CaMgAuAl (C2/m)

The starting structure is a calculated one from the Open Quantum Materials Database.

We optimised the atoms and lattice with plane-wave r2SCAN in VASP, keeping the symmetry. For comparison we relaxed it with PBEsol (GPAW) and the machine-learned potential MACE-MPA-0.

Computing times, on virtual CPUs of a shared Intel Xeon server
Method | k-points | One run
r2SCAN (VASP) | 9×9×5 | not given
r2SCAN (GPAW) | 9×9×5 | 8.4 min on 8 CPUs
PBEsol (GPAW) | 9×9×5 | 3.2 min on 8 CPUs
HSE06 (VASP) | 8×8×6 | not given
MACE-MPA-0 | n/a | under 1 s on 1 CPU
One run is the wall time to compute the 8-atom cell from scratch, at fixed geometry with those k-points, plus any analysis of its bands, orbitals and charges, which differs between methods. HSE06 (VASP) takes its exact exchange from every second k-point along each axis.

The density of states is a broadened average over interpolated bands, and can be 20% or more from the value at the Fermi level itself.

Monoclinic, C2/m (No. 12), with a = 10.488 Å, b = 4.400 Å, c = 7.647 Å, β = 92.5°
Mg 4i (0.3440, 0, 0.059)
Al 4i (0.3512, 0, 0.444)
Ca 4i (0.0623, 0, 0.265)
Au 4i (0.2212, 0, 0.728)

Property | r2SCAN | PBEsol | MACE-MPA-0
Formation energy (eV/atom) | −0.572 | −0.550 | −0.542
Volume per atom (Å³) | 22.03 | 21.58 | 22.16
Bulk modulus (GPa) | n/a | n/a | 52
Density of states at E_F (states/eV per atom) | 0.40 | 0.44 | n/a

It has no band gap in r2SCAN. It has none in HSE06 either.

At 0 K, MACE-MPA-0 finds no imaginary vibration in a supercell of 64 atoms.